Relaxed structures: Ti6O

Biaxial strain was applied to Ti6O in the (0001) plane. Positive strain is tensile. The atoms and the rest of the lattice relaxed, so that the only stress is the imposed one.

Ti6O (P-31c), relaxed in r2SCAN (VASP):
{"group": "P-31c", "cell": {"a": 5.109, "c": 9.462}, "sites": [["O", "2c", "1/3", "2/3", 0.25], ["Ti", "12i", 0.0047, 0.3364, 0.1189]]}

Ti6O (P-31c), relaxed in PBEsol (VASP):
{"group": "P-31c", "cell": {"a": 5.051, "c": 9.371}, "sites": [["O", "2c", "1/3", "2/3", 0.25], ["Ti", "12i", 0.0038, 0.3357, 0.1194]]}

Ti6O (P-31c), -2% biaxial strain in the (0001) plane, relaxed in r2SCAN (VASP):
{"group": "P-31c", "cell": {"a": 5.007, "c": 9.569}, "sites": [["O", "2c", "1/3", "2/3", 0.25], ["Ti", "12i", 0.0037, 0.3355, 0.1186]]}

Ti6O (P-31c), -2% biaxial strain in the (0001) plane, relaxed in PBEsol (VASP):
{"group": "P-31c", "cell": {"a": 4.95, "c": 9.491}, "sites": [["O", "2c", "1/3", "2/3", 0.25], ["Ti", "12i", 0.0026, 0.3348, 0.1191]]}

Ti6O (P-31c), -1% biaxial strain in the (0001) plane, relaxed in r2SCAN (VASP):
{"group": "P-31c", "cell": {"a": 5.058, "c": 9.515}, "sites": [["O", "2c", "1/3", "2/3", 0.25], ["Ti", "12i", 0.0042, 0.336, 0.1187]]}

Ti6O (P-31c), -1% biaxial strain in the (0001) plane, relaxed in PBEsol (VASP):
{"group": "P-31c", "cell": {"a": 5.0, "c": 9.432}, "sites": [["O", "2c", "1/3", "2/3", 0.25], ["Ti", "12i", 0.0032, 0.3353, 0.1192]]}

Ti6O (P-31c), +1% biaxial strain in the (0001) plane, relaxed in r2SCAN (VASP):
{"group": "P-31c", "cell": {"a": 5.16, "c": 9.411}, "sites": [["O", "2c", "1/3", "2/3", 0.25], ["Ti", "12i", 0.0053, 0.3369, 0.1191]]}

Ti6O (P-31c), +1% biaxial strain in the (0001) plane, relaxed in PBEsol (VASP):
{"group": "P-31c", "cell": {"a": 5.101, "c": 9.309}, "sites": [["O", "2c", "1/3", "2/3", 0.25], ["Ti", "12i", 0.0045, 0.3362, 0.1196]]}

Ti6O (P-31c), +2% biaxial strain in the (0001) plane, relaxed in r2SCAN (VASP):
{"group": "P-31c", "cell": {"a": 5.212, "c": 9.357}, "sites": [["O", "2c", "1/3", "2/3", 0.25], ["Ti", "12i", 0.0059, 0.3374, 0.1194]]}

Ti6O (P-31c), +2% biaxial strain in the (0001) plane, relaxed in PBEsol (VASP):
{"group": "P-31c", "cell": {"a": 5.152, "c": 9.246}, "sites": [["O", "2c", "1/3", "2/3", 0.25], ["Ti", "12i", 0.0051, 0.3367, 0.1199]]}

Ti6O (P-31c), +2% biaxial strain in the (0001) plane, other dimensions held, relaxed in r2SCAN (VASP):
{"group": "P-31c", "cell": {"a": 5.212, "c": 9.462}, "sites": [["O", "2c", "1/3", "2/3", 0.25], ["Ti", "12i", 0.0064, 0.3378, 0.1192]]}

Ti6O (P-31c), +2% biaxial strain in the (0001) plane, other dimensions held, relaxed in PBEsol (VASP):
{"group": "P-31c", "cell": {"a": 5.152, "c": 9.371}, "sites": [["O", "2c", "1/3", "2/3", 0.25], ["Ti", "12i", 0.0057, 0.3372, 0.1197]]}
